Sr2Rh3AgSb4 (P-4m2)

The starting structure is a calculated one from the Alexandria database (agm004530563).

Our DFT code relaxed the cell in r2SCAN, with our DFT code's soft PAW datasets, plane waves to 500 eV, Gaussian smearing of 0.1 eV. That geometry also served for LDA+SOC (VASP). A copy was also relaxed with PBEsol (our DFT code) and the machine-learned potential SevenNet-0.

Computing times, on virtual CPUs of a shared AMD EPYC server
Method | k-points | One run
r2SCAN (our DFT code) | 7×7×3 | 76 s on 1 CPU
r2SCAN (VASP) | 7×7×3 | not given
PBEsol (our DFT code) | 7×7×3 | 49 s on 1 CPU
LDA+SOC (VASP) | 7×7×3 | not given
mBEEF (VASP) | 7×7×3 | not given
r2SCAN (our DFT code, second run) | 7×7×3 | 50 s on 1 CPU
HSE06 (our DFT code) | 7×7×3 | 67 s on 6 CPUs
SevenNet-0 | n/a | under 1 s on 1 CPU
One run is the wall time to compute the 10-atom cell from scratch, at fixed geometry with those k-points, plus any analysis of its bands, orbitals and charges, which differs between methods.

The density of states is a broadened average over interpolated bands, and can be 20% or more from the value at the Fermi level itself. The k-mesh alone can make changes of about 3% in the density of states, so its trend here is hardly resolved.

data_Sr2Rh3AgSb4
_symmetry_space_group_name_H-M 'P-4m2'
_symmetry_Int_Tables_number 115
_cell_length_a 4.645
_cell_length_b 4.645
_cell_length_c 10.62
_cell_angle_alpha 90
_cell_angle_beta 90
_cell_angle_gamma 90
loop_
_atom_site_label
_atom_site_fract_x
_atom_site_fract_y
_atom_site_fract_z
Sr1 0 0.5 0.2508
Rh1 0 0 0
Rh2 0.5 0 0.384
Ag1 0.5 0.5 0
Sb1 0.5 0.5 0.5
Sb2 0 0 0.5
Sb3 0.5 0 0.1369

Method | Formation energy (eV/atom) | Bulk modulus (GPa) | Density of states within 0.4 eV of E_F (states/eV per atom)
r2SCAN | −0.695 | n/a | 0.53
PBEsol | −0.628 | 96 | 0.56
LDA+SOC | n/a | n/a | 0.58
SevenNet-0 | −0.663 | n/a | n/a

At 0 K, the hybrid HSE06 in our DFT code finds no imaginary vibration at the zone centre, though SevenNet-0 finds a vibration that is very soft or unstable.